Relaxed structures: Mg6ZnGa

One point defect at a time was put into Mg6ZnGa: Mg vacancy (site 2 of 4); Zn vacancy. The perfect cell has 32 atoms. Its lattice was held, and the atoms relaxed.

Mg6ZnGa (Amm2), relaxed in r2SCAN:
{"group": "Amm2", "cell": {"a": 4.858, "b": 6.388, "c": 10.398}, "sites": [["Ga", "2b", 0.5, 0, 0.3327], ["Mg", "2a", 0, 0, 0.0013], ["Mg", "2a", 0, 0, 0.5018], ["Mg", "4d", 0, 0.247, 0.7577], ["Mg", "4e", 0.5, 0.25, 0.0816], ["Zn", "2b", 0.5, 0, 0.8339]]}

Mg6ZnGa (Amm2), relaxed in PBEsol:
{"group": "Amm2", "cell": {"a": 4.863, "b": 6.368, "c": 10.393}, "sites": [["Ga", "2b", 0.5, 0, 0.3329], ["Mg", "2a", 0, 0, 0.0011], ["Mg", "2a", 0, 0, 0.5015], ["Mg", "4d", 0, 0.2469, 0.7574], ["Mg", "4e", 0.5, 0.2499, 0.582], ["Zn", "2b", 0.5, 0, 0.834]]}

A neutral Mg vacancy (site 2 of 4) in Mg6ZnGa (Amm2), 32-atom cell, relaxed in r2SCAN:
{"group": "Cmm2", "cell": {"a": 9.716, "b": 12.776, "c": 10.398}, "sites": [["Ga", "4c", 0.25, 0.25, 0.1686], ["Ga", "4d", 0.244, 0.5, 0.6716], ["Mg", "2a", 0, 0, 0.9949], ["Mg", "2b", 0, 0.5, 0.498], ["Mg", "2b", 0, 0.5, 0.9996], ["Mg", "4e", 0, 0.1207, 0.723], ["Mg", "4e", 0, 0.1226, 0.2427], ["Mg", "4e", 0, 0.2493, 0.9966], ["Mg", "4e", 0, 0.2581, 0.4942], ["Mg", "4e", 0, 0.3725, 0.7432], ["Mg", "4e", 0, 0.3764, 0.2439], ["Mg", "8f", 0.2381, 0.1207, 0.4281], ["Mg", "8f", 0.2481, 0.1253, 0.9162], ["Zn", "4c", 0.25, 0.25, 0.6657], ["Zn", "4d", 0.2482, 0, 0.1691]]}

A neutral Mg vacancy (site 2 of 4) in Mg6ZnGa (Amm2), 32-atom cell, relaxed in PBEsol:
{"group": "Cmm2", "cell": {"a": 9.727, "b": 12.735, "c": 10.393}, "sites": [["Ga", "4c", 0.25, 0.25, 0.1688], ["Ga", "4d", 0.2434, 0.5, 0.6716], ["Mg", "2a", 0, 0, 0.995], ["Mg", "2b", 0, 0.5, 0.4982], ["Mg", "2b", 0, 0.5, 0.9996], ["Mg", "4e", 0, 0.1202, 0.7222], ["Mg", "4e", 0, 0.1222, 0.2435], ["Mg", "4e", 0, 0.2492, 0.997], ["Mg", "4e", 0, 0.2581, 0.4941], ["Mg", "4e", 0, 0.3721, 0.7435], ["Mg", "4e", 0, 0.3767, 0.2442], ["Mg", "8f", 0.2379, 0.1204, 0.4281], ["Mg", "8f", 0.2481, 0.1254, 0.9158], ["Zn", "4c", 0.25, 0.25, 0.6657], ["Zn", "4d", 0.2481, 0, 0.1688]]}

A neutral Zn vacancy in Mg6ZnGa (Amm2), 32-atom cell, relaxed in r2SCAN:
{"group": "Cmm2", "cell": {"a": 9.716, "b": 12.776, "c": 10.398}, "sites": [["Ga", "2a", 0, 0, 0.6666], ["Ga", "2b", 0, 0.5, 0.6695], ["Ga", "4e", 0, 0.2526, 0.1692], ["Mg", "4c", 0.25, 0.25, 0.4988], ["Mg", "4c", 0.25, 0.25, 0.9994], ["Mg", "4d", 0.2476, 0, 0.9967], ["Mg", "4d", 0.248, 0.5, 0.4965], ["Mg", "4e", 0, 0.1247, 0.4195], ["Mg", "4e", 0, 0.1259, 0.9186], ["Mg", "4e", 0, 0.3734, 0.418], ["Mg", "4e", 0, 0.375, 0.9205], ["Mg", "8f", 0.2496, 0.1268, 0.7417], ["Mg", "8f", 0.2497, 0.1238, 0.2414], ["Zn", "2a", 0, 0, 0.1659], ["Zn", "4e", 0, 0.2543, 0.666]]}

A neutral Zn vacancy in Mg6ZnGa (Amm2), 32-atom cell, relaxed in PBEsol:
{"group": "Cmm2", "cell": {"a": 9.727, "b": 12.735, "c": 10.393}, "sites": [["Ga", "2a", 0, 0, 0.6662], ["Ga", "2b", 0, 0.5, 0.6692], ["Ga", "4e", 0, 0.2506, 0.169], ["Mg", "4c", 0.25, 0.25, 0.4988], ["Mg", "4c", 0.25, 0.25, 0.9995], ["Mg", "4d", 0.2472, 0, 0.9971], ["Mg", "4d", 0.2484, 0.5, 0.497], ["Mg", "4e", 0, 0.1245, 0.418], ["Mg", "4e", 0, 0.1261, 0.9173], ["Mg", "4e", 0, 0.3737, 0.418], ["Mg", "4e", 0, 0.3754, 0.9221], ["Mg", "8f", 0.2487, 0.3766, 0.2414], ["Mg", "8f", 0.2496, 0.3731, 0.7421], ["Zn", "2a", 0, 0, 0.1655], ["Zn", "4e", 0, 0.2537, 0.6659]]}
